Relaxed structures: La3Y5S8

One point defect at a time was put into La3Y5S8: Y vacancy (site 2 of 3); La vacancy. The perfect cell has 32 atoms. Its lattice was held, and the atoms relaxed.

La3Y5S8 (R-3m), relaxed in r2SCAN:
{"group": "R-3m", "cell": {"a": 7.975, "c": 19.803}, "sites": [["La", "9d", 0, 0.5, 0.5], ["S", "6c", 0, 0, 0.2571], ["S", "18h", 0.009, 0.5045, 0.2547], ["Y", "3a", 0, 0, 0], ["Y", "3b", 0, 0, 0.5], ["Y", "9e", 0, 0.5, 0]]}

La3Y5S8 (R-3m), relaxed in PBEsol:
{"group": "R-3m", "cell": {"a": 7.873, "c": 19.535}, "sites": [["La", "9d", 0, 0.5, 0.5], ["S", "6c", 0, 0, 0.2567], ["S", "18h", 0.0084, 0.5042, 0.2544], ["Y", "3a", 0, 0, 0], ["Y", "3b", 0, 0, 0.5], ["Y", "9e", 0, 0.5, 0]]}

A neutral Y vacancy (site 2 of 3) in La3Y5S8 (R-3m), 32-atom cell, relaxed in r2SCAN:
{"group": "R-3m", "cell": {"a": 7.975, "c": 39.606}, "sites": [["La", "9d", 0, 0.5, 0.5], ["La", "9e", 0, 0.5, 0], ["S", "6c", 0, 0, 0.1214], ["S", "6c", 0, 0, 0.3783], ["S", "18h", 0.0035, 0.5017, 0.3787], ["S", "18h", 0.0123, 0.5061, 0.1229], ["Y", "3b", 0, 0, 0.5], ["Y", "6c", 0, 0, 0.2468], ["Y", "18h", 0.0015, 0.5008, 0.7496]]}

A neutral Y vacancy (site 2 of 3) in La3Y5S8 (R-3m), 32-atom cell, relaxed in PBEsol:
{"group": "R-3m", "cell": {"a": 7.873, "c": 39.069}, "sites": [["La", "9d", 0, 0.5, 0.5], ["La", "9e", 0, 0.5, 0], ["S", "6c", 0, 0, 0.1217], ["S", "6c", 0, 0, 0.3782], ["S", "18h", 0.0014, 0.5007, 0.3782], ["S", "18h", 0.0109, 0.5055, 0.1231], ["Y", "3b", 0, 0, 0.5], ["Y", "6c", 0, 0, 0.2474], ["Y", "18h", 0.0014, 0.5007, 0.7498]]}

A neutral La vacancy in La3Y5S8 (R-3m), 32-atom cell, relaxed in r2SCAN:
{"group": "C2/m", "cell": {"a": 13.813, "b": 7.975, "c": 13.982, "beta": 109.23}, "sites": [["La", "2a", 0, 0, 0], ["La", "4e", 0.25, 0.25, 0], ["La", "4f", 0.25, 0.25, 0.5], ["S", "4i", 0.1178, 0.5, 0.8673], ["S", "4i", 0.1189, 0, 0.3689], ["S", "4i", 0.1205, 0, 0.8634], ["S", "4i", 0.1222, 0.5, 0.3666], ["S", "8j", 0.124, 0.245, 0.6295], ["S", "8j", 0.1253, 0.2558, 0.1331], ["Y", "2b", 0, 0.5, 0], ["Y", "2c", 0, 0, 0.5], ["Y", "4i", 0.2478, 0.5, 0.7482], ["Y", "4i", 0.2497, 0.5, 0.2476], ["Y", "8j", 0.0003, 0.2515, 0.2524]]}

A neutral La vacancy in La3Y5S8 (R-3m), 32-atom cell, relaxed in PBEsol:
{"group": "C2/m", "cell": {"a": 13.636, "b": 7.873, "c": 13.793, "beta": 109.24}, "sites": [["La", "2a", 0, 0, 0], ["La", "4e", 0.25, 0.25, 0], ["La", "4f", 0.25, 0.25, 0.5], ["S", "4i", 0.1184, 0.5, 0.868], ["S", "4i", 0.1192, 0, 0.3692], ["S", "4i", 0.121, 0, 0.8641], ["S", "4i", 0.1215, 0.5, 0.3679], ["S", "8j", 0.1232, 0.2469, 0.6284], ["S", "8j", 0.1254, 0.2557, 0.1326], ["Y", "2b", 0, 0.5, 0], ["Y", "2c", 0, 0, 0.5], ["Y", "4i", 0.2479, 0.5, 0.7483], ["Y", "4i", 0.25, 0, 0.7513], ["Y", "8j", 0.0002, 0.2514, 0.252]]}
